Computed properties of Ti4IrAu (P4/mmm)

The starting structure is a calculated one from the Open Quantum Materials Database.

How was it computed?
r2SCAN: meta-GGA DFT (our DFT code), gave the structure
HSE06: hybrid DFT (our DFT code), at the r2SCAN geometry
PBEsol: plane-wave DFT (our DFT code), relaxed for itself
PET-MAD-S 1.6: machine-learned potential, relaxed for itself

Computing times, on virtual CPUs of a shared AMD EPYC server
Method | k-points | One run
r2SCAN (our DFT code) | 13×13×4 | 50 s on 1 CPU
r2SCAN (VASP) | 13×13×4 | not given
PBEsol (our DFT code) | 13×13×4 | 29 s on 1 CPU
r2SCAN+SOC (our DFT code) | 13×13×4 | 73 s on 2 CPUs
HSE06 (our DFT code) | 12×12×4 | 42 s on 8 CPUs
PET-MAD-S 1.6 | n/a | under 1 s on 1 CPU
One run is the wall time to compute the 6-atom cell from scratch, at fixed geometry with those k-points, plus any analysis of its bands, orbitals and charges, which differs between methods.

HSE06 tends to make a metal's bands too wide and its moments too large, so a GGA is often nearer to measurement. The density of states is a broadened average over interpolated bands, and can be 20% or more from the value at the Fermi level itself.

Where are the atoms?
Tetragonal, P4/mmm (No. 123), with a = 3.037 Å, c = 10.514 Å
Ti 2g (0, 0, 0.3227), 2h (1/2, 1/2, 0.1530)
Ir 1a (0, 0, 0)
Au 1d (1/2, 1/2, 1/2)

What is known of its stability?
At 0 K, PBEsol finds no imaginary vibration at the zone centre, though PET-MAD-S 1.6 finds a vibration that is very soft or unstable.

What does the calculation predict?
Property | r2SCAN | HSE06 | PBEsol | PET-MAD-S 1.6
Formation energy (eV/atom) | −0.579 | n/a | −0.536 | −0.570
Volume per atom (Å³) | 16.16 | n/a | 15.78 | 16.31
Bulk modulus (GPa) | n/a | n/a | 168 | 132
Density of states at E_F (states/eV per atom) | 0.45 | 0.32 | 0.50 | n/a
Shear modulus (GPa) | n/a | n/a | 73 | 59
Debye temperature from elasticity (K) | n/a | n/a | 356 | 322
Highest phonon at Γ (cm⁻¹) | n/a | n/a | 337 | 329

It has no band gap in r2SCAN, and the states at the Fermi level are mainly Ti d. It has none in HSE06 either.